Relaxed structures: Cu

Films of Cu with (001) faces were cut to different thicknesses. Each has the bulk's composition, and bare surfaces. The in-plane lattice was held at the bulk's, and all atoms relaxed.

The (001) surface of Cu (Fm-3m), 5.4 Å film, relaxed in PBEsol (GPAW):
3
Lattice="2.5296 0 0 0 2.5296 0 0 0 16.5683" pbc="T T F"
Cu 1.265 1.265 6.538
Cu 0 0 8.284
Cu 1.265 1.265 10.03

The (001) surface of Cu (Fm-3m), 5.4 Å film, relaxed in LDA (VASP):
3
Lattice="2.492 0 0 0 2.492 0 0 0 16.5683" pbc="T T F"
Cu 1.246 1.246 6.566
Cu 0 0 8.284
Cu 1.246 1.246 10.003

The (001) surface of Cu (Fm-3m), 5.4 Å film, relaxed in PBE (SIESTA):
3
Lattice="2.5613 0 0 0 2.5613 0 0 0 16.5683" pbc="T T F"
Cu 1.281 1.281 6.503
Cu 0 0 8.284
Cu 1.281 1.281 10.065

The (001) surface of Cu (Fm-3m), 7.1 Å film, relaxed in PBEsol (GPAW):
4
Lattice="2.5296 0 0 0 2.5296 0 0 0 18.3525" pbc="T T F"
Cu 1.265 1.265 6.525
Cu 0 0 8.272
Cu 1.265 1.265 10.081
Cu 0 0 11.828

The (001) surface of Cu (Fm-3m), 7.1 Å film, relaxed in LDA (VASP):
4
Lattice="2.492 0 0 0 2.492 0 0 0 18.3525" pbc="T T F"
Cu 1.246 1.246 6.563
Cu 0 0 8.284
Cu 1.246 1.246 10.068
Cu 0 0 11.79

The (001) surface of Cu (Fm-3m), 7.1 Å film, relaxed in PBE (SIESTA):
4
Lattice="2.5613 0 0 0 2.5613 0 0 0 18.3525" pbc="T T F"
Cu 1.281 1.281 6.483
Cu 0 0 8.263
Cu 1.281 1.281 10.089
Cu 0 0 11.869

The (001) surface of Cu (Fm-3m), 8.9 Å film, relaxed in LDA (VASP):
5
Lattice="2.492 0 0 0 2.492 0 0 0 20.1367" pbc="T T F"
Cu 1.246 1.246 6.596
Cu 0 0 8.301
Cu 1.246 1.246 10.068
Cu 0 0 11.835
Cu 1.246 1.246 13.541

The (001) surface of Cu (Fm-3m), 8.9 Å film, relaxed in PBE (SIESTA):
5
Lattice="2.5613 0 0 0 2.5613 0 0 0 20.1367" pbc="T T F"
Cu 1.281 1.281 6.484
Cu 0 0 8.255
Cu 1.281 1.281 10.068
Cu 0 0 11.882
Cu 1.281 1.281 13.652

The (001) surface of Cu (Fm-3m), 10.7 Å film, relaxed in PBEsol (GPAW):
6
Lattice="2.5296 0 0 0 2.5296 0 0 0 21.9208" pbc="T T F"
Cu 1.265 1.265 6.543
Cu 0 0 8.277
Cu 1.265 1.265 10.068
Cu 0 0 11.853
Cu 1.265 1.265 13.644
Cu 0 0 15.378

The (001) surface of Cu (Fm-3m), 10.7 Å film, relaxed in LDA (VASP):
6
Lattice="2.492 0 0 0 2.492 0 0 0 21.9208" pbc="T T F"
Cu 1.246 1.246 6.607
Cu 0 0 8.315
Cu 1.246 1.246 10.081
Cu 0 0 11.84
Cu 1.246 1.246 13.606
Cu 0 0 15.314

The (001) surface of Cu (Fm-3m), 10.7 Å film, relaxed in PBE (SIESTA):
6
Lattice="2.5613 0 0 0 2.5613 0 0 0 21.9208" pbc="T T F"
Cu 1.281 1.281 6.47
Cu 0 0 8.244
Cu 1.281 1.281 10.056
Cu 0 0 11.865
Cu 1.281 1.281 13.677
Cu 0 0 15.451
